Relaxed structures: Ca4PdO6

In Ca4PdO6, one Ca atom in 16 (6-fold site) was replaced by Mg, K or La. All runs used one cell of 44 atoms, in which the atoms and the lattice relaxed.

Ca4PdO6 (R-3c), relaxed in r2SCAN:
{"group": "R-3c", "cell": {"a": 9.279, "c": 11.183}, "sites": [["Ca", "6a", 0, 0, 0.25], ["Ca", "18e", 0, 0.3663, 0.25], ["O", "36f", 0.0331, 0.1917, 0.3957], ["Pd", "6b", 0, 0, 0]]}

Ca4PdO6 (R-3c), relaxed in r2SCAN+D3(BJ):
{"group": "R-3c", "cell": {"a": 9.23, "c": 11.145}, "sites": [["Ca", "6a", 0, 0, 0.25], ["Ca", "18e", 0, 0.3668, 0.25], ["O", "36f", 0.0328, 0.1922, 0.3955], ["Pd", "6b", 0, 0, 0]]}

Mg substituting for Ca (6-fold site) in Ca4PdO6 (R-3c), 1 in 16, relaxed in r2SCAN:
{"group": "R32", "cell": {"a": 9.263, "c": 22.153}, "sites": [["Ca", "3b", 0, 0, 0.5], ["Ca", "6c", 0, 0, 0.2486], ["Ca", "9d", 0, 0.6383, 0], ["Ca", "9e", 0, 0.6334, 0.5], ["Ca", "18f", 0.0004, 0.3672, 0.7485], ["Mg", "3a", 0, 0, 0], ["O", "18f", 0.0287, 0.8371, 0.4271], ["O", "18f", 0.0302, 0.1896, 0.6779], ["O", "18f", 0.0333, 0.1921, 0.1756], ["O", "18f", 0.0339, 0.85, 0.9331], ["Pd", "6c", 0, 0, 0.1224], ["Pd", "6c", 0, 0, 0.3746]]}

Mg substituting for Ca (6-fold site) in Ca4PdO6 (R-3c), 1 in 16, relaxed in PBEsol:
{"group": "R32", "cell": {"a": 9.208, "c": 22.057}, "sites": [["Ca", "3b", 0, 0, 0.5], ["Ca", "6c", 0, 0, 0.2488], ["Ca", "9d", 0, 0.6384, 0], ["Ca", "9e", 0, 0.6337, 0.5], ["Ca", "18f", 0.0005, 0.367, 0.7485], ["Mg", "3a", 0, 0, 0], ["O", "18f", 0.0291, 0.8371, 0.4272], ["O", "18f", 0.0307, 0.1903, 0.6778], ["O", "18f", 0.0334, 0.1925, 0.1759], ["O", "18f", 0.034, 0.8493, 0.9327], ["Pd", "6c", 0, 0, 0.1227], ["Pd", "6c", 0, 0, 0.3747]]}

Mg substituting for Ca (6-fold site) in Ca4PdO6 (R-3c), 1 in 16, relaxed in r2SCAN+D3(BJ):
{"group": "R32", "cell": {"a": 9.214, "c": 22.074}, "sites": [["Ca", "3b", 0, 0, 0.5], ["Ca", "6c", 0, 0, 0.2487], ["Ca", "9d", 0, 0.6375, 0], ["Ca", "9e", 0, 0.6327, 0.5], ["Ca", "18f", 0.0005, 0.3676, 0.7486], ["Mg", "3a", 0, 0, 0], ["O", "18f", 0.0288, 0.8367, 0.4272], ["O", "18f", 0.0301, 0.1901, 0.6779], ["O", "18f", 0.033, 0.1925, 0.1758], ["O", "18f", 0.0335, 0.8493, 0.9331], ["Pd", "6c", 0, 0, 0.1225], ["Pd", "6c", 0, 0, 0.3746]]}

K substituting for Ca (6-fold site) in Ca4PdO6 (R-3c), 1 in 16, relaxed in r2SCAN:
{"group": "R32", "cell": {"a": 9.251, "c": 22.712}, "sites": [["Ca", "3b", 0, 0, 0.5], ["Ca", "6c", 0, 0, 0.2509], ["Ca", "9d", 0, 0.6356, 0], ["Ca", "9e", 0, 0.6357, 0.5], ["Ca", "18f", 0.005, 0.3696, 0.7502], ["K", "3a", 0, 0, 0], ["O", "18f", 0.0316, 0.834, 0.9204], ["O", "18f", 0.0326, 0.192, 0.1787], ["O", "18f", 0.0365, 0.1939, 0.6766], ["O", "18f", 0.0371, 0.8453, 0.4266], ["Pd", "6c", 0, 0, 0.1274], ["Pd", "6c", 0, 0, 0.3751]]}

K substituting for Ca (6-fold site) in Ca4PdO6 (R-3c), 1 in 16, relaxed in PBEsol:
{"group": "R32", "cell": {"a": 9.196, "c": 22.59}, "sites": [["Ca", "3b", 0, 0, 0.5], ["Ca", "6c", 0, 0, 0.2509], ["Ca", "9d", 0, 0.6357, 0], ["Ca", "9e", 0, 0.6358, 0.5], ["Ca", "18f", 0.005, 0.3694, 0.7502], ["K", "3a", 0, 0, 0], ["O", "18f", 0.0318, 0.8338, 0.9205], ["O", "18f", 0.0329, 0.1925, 0.1787], ["O", "18f", 0.0366, 0.1943, 0.6766], ["O", "18f", 0.0372, 0.845, 0.4266], ["Pd", "6c", 0, 0, 0.1273], ["Pd", "6c", 0, 0, 0.3751]]}

K substituting for Ca (6-fold site) in Ca4PdO6 (R-3c), 1 in 16, relaxed in r2SCAN+D3(BJ):
{"group": "R32", "cell": {"a": 9.202, "c": 22.625}, "sites": [["Ca", "3b", 0, 0, 0.5], ["Ca", "6c", 0, 0, 0.2508], ["Ca", "9d", 0, 0.6355, 0], ["Ca", "9e", 0, 0.6354, 0.5], ["Ca", "18f", 0.0047, 0.3698, 0.7501], ["K", "3a", 0, 0, 0], ["O", "18f", 0.0317, 0.8336, 0.9207], ["O", "18f", 0.0326, 0.1925, 0.1787], ["O", "18f", 0.0359, 0.1942, 0.6767], ["O", "18f", 0.0366, 0.8445, 0.4266], ["Pd", "6c", 0, 0, 0.1272], ["Pd", "6c", 0, 0, 0.3751]]}

La substituting for Ca (6-fold site) in Ca4PdO6 (R-3c), 1 in 16, spin-polarized, relaxed in r2SCAN:
{"group": "R32", "cell": {"a": 9.322, "c": 22.577}, "sites": [["Ca", "3b", 0, 0, 0.5], ["Ca", "6c", 0, 0, 0.2507], ["Ca", "9d", 0, 0.6244, 0], ["Ca", "9e", 0, 0.6343, 0.5], ["Ca", "18f", 0.0038, 0.3672, 0.2481], ["La", "3a", 0, 0, 0], ["O", "18f", 0.0327, 0.1918, 0.6765], ["O", "18f", 0.0327, 0.8421, 0.4274], ["O", "18f", 0.0364, 0.1953, 0.1788], ["O", "18f", 0.0369, 0.8376, 0.926], ["Pd", "6c", 0, 0, 0.1272], ["Pd", "6c", 0, 0, 0.3754]]}

La substituting for Ca (6-fold site) in Ca4PdO6 (R-3c), 1 in 16, spin-polarized, relaxed in PBEsol:
{"group": "R32", "cell": {"a": 9.264, "c": 22.444}, "sites": [["Ca", "3b", 0, 0, 0.5], ["Ca", "6c", 0, 0, 0.2507], ["Ca", "9d", 0, 0.6244, 0], ["Ca", "9e", 0, 0.6344, 0.5], ["Ca", "18f", 0.0039, 0.3671, 0.2482], ["La", "3a", 0, 0, 0], ["O", "18f", 0.0334, 0.8419, 0.4275], ["O", "18f", 0.0335, 0.1928, 0.6767], ["O", "18f", 0.0367, 0.1955, 0.1787], ["O", "18f", 0.0374, 0.8377, 0.926], ["Pd", "6c", 0, 0, 0.1269], ["Pd", "6c", 0, 0, 0.3754]]}

La substituting for Ca (6-fold site) in Ca4PdO6 (R-3c), 1 in 16, spin-polarized, relaxed in r2SCAN+D3(BJ):
{"group": "R32", "cell": {"a": 9.272, "c": 22.5}, "sites": [["Ca", "3b", 0, 0, 0.5], ["Ca", "6c", 0, 0, 0.2508], ["Ca", "9d", 0, 0.6241, 0], ["Ca", "9e", 0, 0.634, 0.5], ["Ca", "18f", 0.0036, 0.3677, 0.2482], ["La", "3a", 0, 0, 0], ["O", "18f", 0.0329, 0.8417, 0.4275], ["O", "18f", 0.033, 0.1926, 0.6766], ["O", "18f", 0.0359, 0.1954, 0.1788], ["O", "18f", 0.0363, 0.8367, 0.926], ["Pd", "6c", 0, 0, 0.1272], ["Pd", "6c", 0, 0, 0.3754]]}
